Computed properties of Ge3Sn8C (P3m1)

Ge3Sn8C was derived from Ge3Si8C (P3m1; itself made from Si by substitution) by replacing Si by Sn.

We optimised the atoms and lattice with plane-wave r2SCAN in VASP, keeping the symmetry. We then ran the hybrid HSE06 (VASP) on the result. For comparison we relaxed it with PBEsol (VASP).

Computing times, on virtual CPUs of a shared Intel Xeon server
Method | k-points | One run
r2SCAN (VASP) | 8×8×2 | not given
r2SCAN (GPAW) | 8×8×2 | 11 min on 8 CPUs
PBEsol (VASP) | 8×8×2 | not given
v2-sregTM (VASP) | 8×8×2 | not given
r2SCAN+rVV10 (VASP) | 8×8×2 | not given
HSE06 (VASP) | 8×8×2 | not given
One run is the wall time to compute the 12-atom cell from scratch, at fixed geometry with those k-points, plus any analysis of its bands, orbitals and charges, which differs between methods. HSE06 (VASP) takes its exact exchange from every second k-point along each axis.

The formation energy's elemental references include diamond-cubic C. HSE06 tends to make a metal's bands too wide and its moments too large, so a GGA is often nearer to measurement. The density of states is a broadened average over interpolated bands, and can be 20% or more from the value at the Fermi level itself.

Property | Method and value
Formation energy (eV/atom) | r2SCAN gives 0.305, PBEsol gives 0.299
Volume per atom (Å³) | r2SCAN gives 28.84, PBEsol gives 28.47
Density of states within 0.4 eV of E_F (states/eV per atom) | r2SCAN gives 0.14, HSE06 gives 0.09, PBEsol gives 0.19

It has no band gap in r2SCAN. It has none in HSE06 either.

At 0 K, the machine-learned potential MACE-MPA-0 finds no imaginary vibration in a supercell of 48 atoms. In r2SCAN it is unstable against its elements.

The crystal is trigonal, P3m1 (No. 156), with a = 4.322 Å, c = 21.393 Å. Its sites are C 1c (2/3, 1/3, 0.4638); Sn 1a (0, 0, 0.1389), 1c (2/3, 1/3, 0.0849), 1a (0, 0, 0.2714), 1b (1/3, 2/3, 0.4375), 1a (0, 0, 0.6009), 1b (1/3, 2/3, 0.7873), 1a (0, 0, 0.7324), 1c (2/3, 1/3, 0.9527); Ge 1b (1/3, 2/3, 0.3128), 1c (2/3, 1/3, 0.5569), 1b (1/3, 2/3, 0.9106).